Relaxed structures: BiSbTe2

A uniaxial stress strained BiSbTe2 along [1-100]. Positive strain is tensile. The atoms and the rest of the lattice relaxed, so that the only stress is the imposed one.

BiSbTe2 (P3m1), relaxed in PBE+D3(BJ) (VASP):
{"group": "P3m1", "cell": {"a": 4.294, "c": 24.749}, "sites": [["Bi", "1b", "1/3", "2/3", 0.1242], ["Bi", "1b", "1/3", "2/3", 0.8748], ["Bi", "1c", "2/3", "1/3", 0.4675], ["Sb", "1a", 0, 0, 0.5352], ["Sb", "1b", "1/3", "2/3", 0.2897], ["Sb", "1b", "1/3", "2/3", 0.7092], ["Te", "1a", 0, 0, 0.0523], ["Te", "1a", 0, 0, 0.3591], ["Te", "1a", 0, 0, 0.7903], ["Te", "1c", "2/3", "1/3", 0.2102], ["Te", "1c", "2/3", "1/3", 0.6403], ["Te", "1c", "2/3", "1/3", 0.9471]]}

BiSbTe2 (P3m1), -1.2% uniaxial strain along [1-100], relaxed in PBE+D3(BJ) (VASP):
{"group": "Cm", "cell": {"a": 7.348, "b": 4.311, "c": 24.842, "beta": 90.09}, "sites": [["Bi", "2a", 0.166, 0.5, 0.4676], ["Bi", "2a", 0.3285, 0, 0.8747], ["Bi", "2a", 0.338, 0, 0.1243], ["Sb", "2a", 0.0014, 0, 0.5353], ["Sb", "2a", 0.3274, 0, 0.7092], ["Sb", "2a", 0.3392, 0, 0.2898], ["Te", "2a", 0.0022, 0, 0.0523], ["Te", "2a", 0.0041, 0, 0.3592], ["Te", "2a", 0.1624, 0.5, 0.6402], ["Te", "2a", 0.1643, 0.5, 0.947], ["Te", "2a", 0.1745, 0.5, 0.2103], ["Te", "2a", 0.4921, 0.5, 0.7902]]}

BiSbTe2 (P3m1), +1.2% uniaxial strain along [1-100], relaxed in PBE+D3(BJ) (VASP):
{"group": "Cm", "cell": {"a": 7.526, "b": 4.279, "c": 24.644, "beta": 90.07}, "sites": [["Bi", "2a", 0.1623, 0.5, 0.8749], ["Bi", "2a", 0.1709, 0.5, 0.124], ["Bi", "2a", 0.3325, 0, 0.4675], ["Sb", "2a", 0.0011, 0, 0.5352], ["Sb", "2a", 0.1617, 0.5, 0.7093], ["Sb", "2a", 0.1716, 0.5, 0.2897], ["Te", "2a", 0.002, 0, 0.0523], ["Te", "2a", 0.0033, 0, 0.3589], ["Te", "2a", 0.33, 0, 0.6405], ["Te", "2a", 0.3313, 0, 0.9471], ["Te", "2a", 0.3401, 0, 0.2101], ["Te", "2a", 0.4932, 0.5, 0.7905]]}

BiSbTe2 (P3m1), +2.4% uniaxial strain along [1-100], relaxed in PBE+D3(BJ) (VASP):
{"group": "Cm", "cell": {"a": 7.615, "b": 4.265, "c": 24.541, "beta": 90.14}, "sites": [["Bi", "2a", 0.1589, 0.5, 0.8751], ["Bi", "2a", 0.1743, 0.5, 0.1239], ["Bi", "2a", 0.3317, 0, 0.4675], ["Sb", "2a", 0.0021, 0, 0.5351], ["Sb", "2a", 0.1573, 0.5, 0.7093], ["Sb", "2a", 0.1759, 0.5, 0.2897], ["Te", "2a", 0.0034, 0, 0.0523], ["Te", "2a", 0.0062, 0, 0.3588], ["Te", "2a", 0.327, 0, 0.6407], ["Te", "2a", 0.3299, 0, 0.9471], ["Te", "2a", 0.3462, 0, 0.21], ["Te", "2a", 0.4871, 0.5, 0.7905]]}

BiSbTe2 (P3m1), +2.4% uniaxial strain along [1-100], other dimensions held, relaxed in PBE+D3(BJ) (VASP):
{"group": "Cm", "cell": {"a": 7.615, "b": 4.294, "c": 24.749, "beta": 90.0}, "sites": [["Bi", "2a", 0.1607, 0.5, 0.1252], ["Bi", "2a", 0.1724, 0.5, 0.8757], ["Bi", "2a", 0.3322, 0, 0.5322], ["Sb", "2a", 0.0013, 0, 0.4653], ["Sb", "2a", 0.1607, 0.5, 0.2901], ["Sb", "2a", 0.1727, 0.5, 0.7109], ["Te", "2a", 0.0028, 0, 0.9467], ["Te", "2a", 0.0035, 0, 0.6424], ["Te", "2a", 0.3299, 0, 0.3581], ["Te", "2a", 0.3304, 0, 0.0539], ["Te", "2a", 0.3426, 0, 0.7901], ["Te", "2a", 0.4907, 0.5, 0.2093]]}
